Relaxed structures: TiBr3

Sheets with different numbers of (0001) layers were taken from layered TiBr3, stacked as in the bulk. Each sheet stands free in vacuum, and its atoms and in-plane lattice relaxed.

TiBr3 (R-3), spin-polarized, relaxed in PBE+D3(BJ) (VASP):
{"group": "R-3", "cell": {"a": 6.294, "c": 18.546}, "sites": [["Br", "18f", 0.0003, 0.3387, 0.9188], ["Ti", "6c", 0, 0, 0.3334]]}

A sheet of TiBr3 (R-3), 1 layer, spin-polarized, relaxed in PBE+D3(BJ) (VASP):
8
Lattice="6.3122 0 0 -3.1561 5.4665 0 0 0 16.0114" pbc="T T F"
Br 4.163 0 6.492
Br 1.075 1.862 6.492
Br -2.081 3.605 6.492
Ti 3.156 1.822 8.006
Ti 0 3.644 8.006
Br 2.15 0 9.519
Br -1.075 1.862 9.519
Br 2.081 3.605 9.519

A sheet of TiBr3 (R-3), 2 layers, spin-polarized, relaxed in PBE+D3(BJ) (VASP):
16
Lattice="6.3024 0 0 -3.1512 5.458 0 0 0 22.1934" pbc="T T F"
Br 4.159 0 6.476
Br 1.072 1.857 6.476
Br -2.079 3.602 6.476
Ti 3.151 1.819 7.991
Ti 0 3.639 7.992
Br 2.138 0.001 9.497
Br 5.233 1.851 9.497
Br 2.083 3.606 9.497
Br 1.013 1.818 12.696
Br -2.083 3.671 12.696
Br 1.07 5.427 12.696
Ti 0 0 14.203
Ti 0 3.639 14.202
Br -1.007 1.82 15.718
Br 2.079 3.676 15.718
Br -1.072 5.421 15.718
